Relaxed structures: GeSb2Te4

In GeSb2Te4, one Sb atom in 8 (site 2 of 2) was replaced by Mn, Fe or Hf. All runs used one cell of 28 atoms, in which the atoms and the lattice relaxed.

Mn substituting for Sb (site 2 of 2) in GeSb2Te4 (R3m), 1 in 8, spin-polarized, relaxed in r2SCAN+rVV10:
{"group": "R3m", "cell": {"a": 8.379, "c": 42.506}, "sites": [["Ge", "3a", 0, 0, 0.4959], ["Ge", "9b", 0.0003, 0.5002, 0.4956], ["Mn", "3a", 0, 0, 0.0118], ["Sb", "3a", 0, 0, 0.2548], ["Sb", "9b", 0.1678, 0.3356, 0.3495], ["Sb", "9b", 0.1678, 0.3356, 0.5881], ["Te", "3a", 0, 0, 0.1289], ["Te", "3a", 0, 0, 0.3899], ["Te", "3a", 0, 0, 0.6338], ["Te", "3a", 0, 0, 0.8789], ["Te", "9b", 0.001, 0.5005, 0.1289], ["Te", "9b", 0.0018, 0.5009, 0.8795], ["Te", "9b", 0.0122, 0.5061, 0.6346], ["Te", "9b", 0.1745, 0.349, 0.7189]]}

Mn substituting for Sb (site 2 of 2) in GeSb2Te4 (R3m), 1 in 8, spin-polarized, relaxed in rVV10:
{"group": "R3m", "cell": {"a": 8.569, "c": 42.906}, "sites": [["Ge", "3a", 0, 0, 0.0058], ["Ge", "9b", 0.1671, 0.3342, 0.3394], ["Mn", "3a", 0, 0, 0.4875], ["Sb", "3a", 0, 0, 0.2443], ["Sb", "9b", 0.0015, 0.5008, 0.483], ["Sb", "9b", 0.0018, 0.5009, 0.2449], ["Te", "3a", 0, 0, 0.1093], ["Te", "3a", 0, 0, 0.3729], ["Te", "3a", 0, 0, 0.6208], ["Te", "3a", 0, 0, 0.8657], ["Te", "9b", 0.0229, 0.5114, 0.1139], ["Te", "9b", 0.1668, 0.3337, 0.7064], ["Te", "9b", 0.1679, 0.3358, 0.9532], ["Te", "9b", 0.1747, 0.3494, 0.1973]]}

Fe substituting for Sb (site 2 of 2) in GeSb2Te4 (R3m), 1 in 8, spin-polarized, relaxed in r2SCAN+rVV10:
{"group": "R3m", "cell": {"a": 8.368, "c": 42.396}, "sites": [["Fe", "3a", 0, 0, 0.4882], ["Ge", "3a", 0, 0, 0.0043], ["Ge", "9b", 0.1673, 0.3346, 0.3378], ["Sb", "3a", 0, 0, 0.2447], ["Sb", "9b", 0.0015, 0.5007, 0.4841], ["Sb", "9b", 0.0025, 0.5013, 0.245], ["Te", "3a", 0, 0, 0.1103], ["Te", "3a", 0, 0, 0.3711], ["Te", "3a", 0, 0, 0.6211], ["Te", "3a", 0, 0, 0.8662], ["Te", "9b", 0.0253, 0.5127, 0.1155], ["Te", "9b", 0.1671, 0.3341, 0.7047], ["Te", "9b", 0.1679, 0.3359, 0.9535], ["Te", "9b", 0.1751, 0.3502, 0.1976]]}

Fe substituting for Sb (site 2 of 2) in GeSb2Te4 (R3m), 1 in 8, spin-polarized, relaxed in rVV10:
{"group": "R3m", "cell": {"a": 8.561, "c": 42.773}, "sites": [["Fe", "3a", 0, 0, 0.0135], ["Ge", "3a", 0, 0, 0.4941], ["Ge", "9b", 0.0015, 0.5008, 0.4938], ["Sb", "3a", 0, 0, 0.2567], ["Sb", "9b", 0.167, 0.3341, 0.3501], ["Sb", "9b", 0.1676, 0.3351, 0.5885], ["Te", "3a", 0, 0, 0.127], ["Te", "3a", 0, 0, 0.3906], ["Te", "3a", 0, 0, 0.6342], ["Te", "3a", 0, 0, 0.8791], ["Te", "9b", 0.0002, 0.5001, 0.1266], ["Te", "9b", 0.0036, 0.5018, 0.8804], ["Te", "9b", 0.0197, 0.5099, 0.637], ["Te", "9b", 0.1817, 0.3634, 0.7186]]}

Hf substituting for Sb (site 2 of 2) in GeSb2Te4 (R3m), 1 in 8, relaxed in r2SCAN+rVV10:
{"group": "R3m", "cell": {"a": 8.445, "c": 42.791}, "sites": [["Ge", "3a", 0, 0, 0.495], ["Ge", "9b", 0.0022, 0.5011, 0.496], ["Hf", "3a", 0, 0, 0.0098], ["Sb", "3a", 0, 0, 0.2481], ["Sb", "9b", 0.1672, 0.3345, 0.3495], ["Sb", "9b", 0.1674, 0.3349, 0.5882], ["Te", "3a", 0, 0, 0.1307], ["Te", "3a", 0, 0, 0.3889], ["Te", "3a", 0, 0, 0.6339], ["Te", "3a", 0, 0, 0.8804], ["Te", "9b", 0.0019, 0.501, 0.1297], ["Te", "9b", 0.0129, 0.5065, 0.6361], ["Te", "9b", 0.1675, 0.335, 0.2127], ["Te", "9b", 0.1782, 0.3564, 0.7186]]}

Hf substituting for Sb (site 2 of 2) in GeSb2Te4 (R3m), 1 in 8, relaxed in rVV10:
{"group": "R3m", "cell": {"a": 8.628, "c": 43.22}, "sites": [["Ge", "3a", 0, 0, 0.9936], ["Ge", "9b", 0.0027, 0.5013, 0.9942], ["Hf", "3a", 0, 0, 0.5104], ["Sb", "3a", 0, 0, 0.7493], ["Sb", "9b", 0.1672, 0.3344, 0.8508], ["Sb", "9b", 0.1674, 0.3348, 0.0885], ["Te", "3a", 0, 0, 0.1343], ["Te", "3a", 0, 0, 0.3804], ["Te", "3a", 0, 0, 0.6287], ["Te", "3a", 0, 0, 0.8902], ["Te", "9b", 0.0023, 0.5011, 0.6276], ["Te", "9b", 0.0136, 0.5068, 0.1368], ["Te", "9b", 0.1672, 0.3344, 0.7133], ["Te", "9b", 0.1794, 0.3588, 0.2197]]}
